Crystal record: KNaBiNbO6 (Pmmm)

This crystal was derived from Li2TaNbO6 (P4/m; itself made from LiTaO3 by substitution) by replacing Li by Na, then replacing 50% of the Na by K in an ordered pattern, then replacing Ta by Bi.

We optimised the atoms and lattice with plane-wave PBE in VASP, keeping the symmetry. For comparison we relaxed it with the machine-learned potential SevenNet-l3i5.

Computing times, on virtual CPUs of a shared server
Method | k-points | One run
PBE (VASP) | 5×5×8 | 2.5 min on 1 CPU
rSCAN (VASP) | 5×5×8 | 6.6 min on 2 CPUs
SevenNet-l3i5 | n/a | under 1 s on 1 CPU
One run is the wall time to compute the 10-atom cell from scratch, at fixed geometry with those k-points, plus any analysis of its bands, orbitals and charges, which differs between methods.

A machine-learned potential finds that this structure, once disturbed, distorts and gains at least 32 meV per atom. The density of states is a broadened average over interpolated bands, and can be 20% or more from the value at the Fermi level itself. The orbitals' densities at the program's own Fermi level add up to more than the PBE density of states. Two such values in three are over 10% too low, and some by half.

The crystal is orthorhombic (Pmmm). Its primitive cell in extended XYZ format, in Å:
10
Lattice="-5.8128 0 0 0 -5.7801 0 0 0 4.1086" pbc="T T T"
K -2.906 0 2.054
Na 0 -2.89 2.054
O 0 0 2.054
O -4.427 -1.412 0
O -1.386 -1.412 0
O -2.906 -2.89 2.054
O -4.427 -4.368 0
O -1.386 -4.368 0
Nb 0 0 0
Bi -2.906 -2.89 0

At 0 K, PBE finds it unstable, with imaginary vibration at the zone centre (down to 250i cm⁻¹).

Formation energy (eV/atom): PBE gives −1.774
Volume per atom (Å³): PBE gives 13.80, SevenNet-l3i5 gives 14.03
Density of states at E_F (states/eV per atom): PBE gives 0.10
Highest phonon at Γ (cm⁻¹): PBE gives 746, SevenNet-l3i5 gives 751

It has no band gap in PBE, and the states at the Fermi level are mainly O p.